Relaxed structures: MgCl2

Biaxial strain was applied to MgCl2 in the (0001) plane. Positive strain is tensile. The atoms and the rest of the lattice relaxed, so that the only stress is the imposed one.

MgCl2 (P-3m1), relaxed in r2SCAN+D3(BJ) (our DFT code) (doubtful):
{"group": "P-3m1", "cell": {"a": 3.62, "c": 5.828}, "sites": [["Cl", "2d", "1/3", "2/3", 0.2346], ["Mg", "1a", 0, 0, 0]]}

MgCl2 (P-3m1), relaxed in LDA (GPAW):
{"group": "P-3m1", "cell": {"a": 3.563, "c": 5.661}, "sites": [["Cl", "2d", "1/3", "2/3", 0.2407], ["Mg", "1a", 0, 0, 0]]}

MgCl2 (P-3m1), relaxed in PBEsol+D3(BJ) (SIESTA):
{"group": "P-3m1", "cell": {"a": 3.587, "c": 5.579}, "sites": [["Cl", "2d", "1/3", "2/3", 0.2486], ["Mg", "1a", 0, 0, 0]]}

MgCl2 (P-3m1), +0.5% biaxial strain in the (0001) plane, relaxed in r2SCAN+D3(BJ) (our DFT code) (doubtful):
{"group": "P-3m1", "cell": {"a": 3.638, "c": 5.811}, "sites": [["Cl", "2d", "1/3", "2/3", 0.2341], ["Mg", "1a", 0, 0, 0]]}

MgCl2 (P-3m1), +0.5% biaxial strain in the (0001) plane, relaxed in rVV10 (our DFT code):
{"group": "P-3m1", "cell": {"a": 3.675, "c": 5.766}, "sites": [["Cl", "2d", "1/3", "2/3", 0.238], ["Mg", "1a", 0, 0, 0]]}

MgCl2 (P-3m1), +0.5% biaxial strain in the (0001) plane, relaxed in LDA (GPAW):
{"group": "P-3m1", "cell": {"a": 3.581, "c": 5.64}, "sites": [["Cl", "2d", "1/3", "2/3", 0.2403], ["Mg", "1a", 0, 0, 0]]}

MgCl2 (P-3m1), +0.5% biaxial strain in the (0001) plane, relaxed in PBEsol+D3(BJ) (SIESTA):
{"group": "P-3m1", "cell": {"a": 3.604, "c": 5.559}, "sites": [["Cl", "2d", "1/3", "2/3", 0.2482], ["Mg", "1a", 0, 0, 0]]}

MgCl2 (P-3m1), +1% biaxial strain in the (0001) plane, relaxed in r2SCAN+D3(BJ) (our DFT code) (doubtful):
{"group": "P-3m1", "cell": {"a": 3.656, "c": 5.793}, "sites": [["Cl", "2d", "1/3", "2/3", 0.2337], ["Mg", "1a", 0, 0, 0]]}

MgCl2 (P-3m1), +1% biaxial strain in the (0001) plane, relaxed in rVV10 (our DFT code):
{"group": "P-3m1", "cell": {"a": 3.693, "c": 5.747}, "sites": [["Cl", "2d", "1/3", "2/3", 0.2376], ["Mg", "1a", 0, 0, 0]]}

MgCl2 (P-3m1), +1% biaxial strain in the (0001) plane, relaxed in LDA (GPAW):
{"group": "P-3m1", "cell": {"a": 3.599, "c": 5.62}, "sites": [["Cl", "2d", "1/3", "2/3", 0.2399], ["Mg", "1a", 0, 0, 0]]}

MgCl2 (P-3m1), +1% biaxial strain in the (0001) plane, relaxed in PBEsol+D3(BJ) (SIESTA):
{"group": "P-3m1", "cell": {"a": 3.622, "c": 5.538}, "sites": [["Cl", "2d", "1/3", "2/3", 0.2479], ["Mg", "1a", 0, 0, 0]]}

MgCl2 (P-3m1), +1.5% biaxial strain in the (0001) plane, relaxed in r2SCAN+D3(BJ) (our DFT code) (doubtful):
{"group": "P-3m1", "cell": {"a": 3.674, "c": 5.776}, "sites": [["Cl", "2d", "1/3", "2/3", 0.2333], ["Mg", "1a", 0, 0, 0]]}

MgCl2 (P-3m1), +1.5% biaxial strain in the (0001) plane, relaxed in rVV10 (our DFT code):
{"group": "P-3m1", "cell": {"a": 3.712, "c": 5.727}, "sites": [["Cl", "2d", "1/3", "2/3", 0.2372], ["Mg", "1a", 0, 0, 0]]}

MgCl2 (P-3m1), +1.5% biaxial strain in the (0001) plane, relaxed in LDA (GPAW):
{"group": "P-3m1", "cell": {"a": 3.616, "c": 5.599}, "sites": [["Cl", "2d", "1/3", "2/3", 0.2396], ["Mg", "1a", 0, 0, 0]]}

MgCl2 (P-3m1), +1.5% biaxial strain in the (0001) plane, relaxed in PBEsol+D3(BJ) (SIESTA):
{"group": "P-3m1", "cell": {"a": 3.64, "c": 5.516}, "sites": [["Cl", "2d", "1/3", "2/3", 0.2476], ["Mg", "1a", 0, 0, 0]]}

MgCl2 (P-3m1), +1.5% biaxial strain in the (0001) plane, other dimensions held, relaxed in r2SCAN+D3(BJ) (our DFT code) (doubtful):
{"group": "P-3m1", "cell": {"a": 3.674, "c": 5.828}, "sites": [["Cl", "2d", "1/3", "2/3", 0.2315], ["Mg", "1a", 0, 0, 0]]}

MgCl2 (P-3m1), +1.5% biaxial strain in the (0001) plane, other dimensions held, relaxed in rVV10 (our DFT code):
{"group": "P-3m1", "cell": {"a": 3.712, "c": 5.786}, "sites": [["Cl", "2d", "1/3", "2/3", 0.2353], ["Mg", "1a", 0, 0, 0]]}

MgCl2 (P-3m1), +1.5% biaxial strain in the (0001) plane, other dimensions held, relaxed in LDA (GPAW):
{"group": "P-3m1", "cell": {"a": 3.616, "c": 5.661}, "sites": [["Cl", "2d", "1/3", "2/3", 0.2374], ["Mg", "1a", 0, 0, 0]]}

MgCl2 (P-3m1), +1.5% biaxial strain in the (0001) plane, other dimensions held, relaxed in PBEsol+D3(BJ) (SIESTA):
{"group": "P-3m1", "cell": {"a": 3.64, "c": 5.577}, "sites": [["Cl", "2d", "1/3", "2/3", 0.2455], ["Mg", "1a", 0, 0, 0]]}
